Relaxed structures: Co3Ge

In Co3Ge, every Co atom was replaced by Mn or Ni. Each began in the structure of Co3Ge, and the atoms and the lattice relaxed within its symmetry.

Co3Ge (Pm-3m), spin-polarized, relaxed in LDA (our DFT code) (doubtful):
{"group": "Pm-3m", "cell": {"a": 3.465}, "sites": [["Co", "3c", 0, 0.5, 0.5], ["Ge", "1a", 0, 0, 0]]}

Co3Ge (Pm-3m), spin-polarized, relaxed in rSCAN (VASP):
{"group": "Pm-3m", "cell": {"a": 3.576}, "sites": [["Co", "3c", 0, 0.5, 0.5], ["Ge", "1a", 0, 0, 0]]}

Co3Ge (Pm-3m), spin-polarized, relaxed in HSE12s (our DFT code):
{"group": "Pm-3m", "cell": {"a": 3.708}, "sites": [["Co", "3c", 0, 0.5, 0.5], ["Ge", "1a", 0, 0, 0]]}

Mn3Ge (Pm-3m), spin-polarized, relaxed in HSE12s (our DFT code) (doubtful):
{"group": "Pm-3m", "cell": {"a": 4.158}, "sites": [["Ge", "1a", 0, 0, 0], ["Mn", "3c", 0, 0.5, 0.5]]}

Mn3Ge (Pm-3m), spin-polarized, relaxed in HSE06 (our DFT code) (doubtful):
{"group": "Pm-3m", "cell": {"a": 4.067}, "sites": [["Ge", "1a", 0, 0, 0], ["Mn", "3c", 0, 0.5, 0.5]]}

Ni3Ge (Pm-3m), relaxed in rSCAN (VASP):
{"group": "Pm-3m", "cell": {"a": 3.53}, "sites": [["Ge", "1a", 0, 0, 0], ["Ni", "3c", 0, 0.5, 0.5]]}
